Relaxed structures: ScHfNO2

In ScHfNO2, every Hf atom was replaced by Ge or Zr. Each began in the structure of ScHfNO2, and the atoms and the lattice relaxed within its symmetry.

ScGeNO2 (I212121), relaxed in PBEsol (VASP):
{"group": "I2_12_12_1", "cell": {"a": 5.128, "b": 5.232, "c": 7.598}, "sites": [["Ge", "4b", 0.25, 0.4785, 0.5], ["N", "4c", 0, 0.25, 0.419], ["O", "4a", 0.119, 0.5, 0.75], ["O", "4c", 0, 0.25, 0.0646], ["Sc", "4a", 0.2126, 0, 0.25]]}

ScGeNO2 (I212121), relaxed in r2SCAN (VASP):
{"group": "I2_12_12_1", "cell": {"a": 5.138, "b": 5.239, "c": 7.577}, "sites": [["Ge", "4b", 0.25, 0.4792, 0.5], ["N", "4c", 0, 0.25, 0.4207], ["O", "4a", 0.1218, 0.5, 0.75], ["O", "4c", 0, 0.25, 0.062], ["Sc", "4a", 0.2139, 0, 0.25]]}

ScZrNO2 (I212121), unstable to distortion according to a learned potential, relaxed in PBEsol (VASP):
{"group": "I2_12_12_1", "cell": {"a": 5.369, "b": 5.688, "c": 8.068}, "sites": [["N", "4c", 0, 0.25, 0.4029], ["O", "4a", 0.0763, 0.5, 0.75], ["O", "4c", 0, 0.25, 0.0849], ["Sc", "4a", 0.194, 0, 0.25], ["Zr", "4b", 0.25, 0.4842, 0.5]]}

ScZrNO2 (I212121), unstable to distortion according to a learned potential, relaxed in r2SCAN (VASP):
{"group": "I2_12_12_1", "cell": {"a": 5.388, "b": 5.723, "c": 8.131}, "sites": [["N", "4c", 0, 0.25, 0.404], ["O", "4a", 0.076, 0.5, 0.75], ["O", "4c", 0, 0.25, 0.0844], ["Sc", "4a", 0.1938, 0, 0.25], ["Zr", "4b", 0.25, 0.484, 0.5]]}

ScGeNO2 (I212121), held on the lattice of ScHfNO2, relaxed in HSE06 (VASP):
{"group": "I2_12_12_1", "cell": {"a": 5.359, "b": 5.67, "c": 7.989}, "sites": [["Ge", "4b", 0.25, 0.4696, 0.5], ["N", "4c", 0, 0.25, 0.4181], ["O", "4a", 0.1068, 0.5, 0.75], ["O", "4c", 0, 0.25, 0.0735], ["Sc", "4a", 0.1992, 0, 0.25]]}

ScGeNO2 (I212121), held on the lattice of ScHfNO2, relaxed in PBEsol (VASP):
{"group": "I2_12_12_1", "cell": {"a": 5.363, "b": 5.653, "c": 7.939}, "sites": [["Ge", "4b", 0.25, 0.4708, 0.5], ["N", "4c", 0, 0.25, 0.4166], ["O", "4a", 0.106, 0.5, 0.75], ["O", "4c", 0, 0.25, 0.0746], ["Sc", "4a", 0.2002, 0, 0.25]]}

ScGeNO2 (I212121), held on the lattice of ScHfNO2, relaxed in r2SCAN (VASP):
{"group": "I2_12_12_1", "cell": {"a": 5.378, "b": 5.677, "c": 7.985}, "sites": [["Ge", "4b", 0.25, 0.4709, 0.5], ["N", "4c", 0, 0.25, 0.4179], ["O", "4a", 0.1084, 0.5, 0.75], ["O", "4c", 0, 0.25, 0.0728], ["Sc", "4a", 0.2008, 0, 0.25]]}
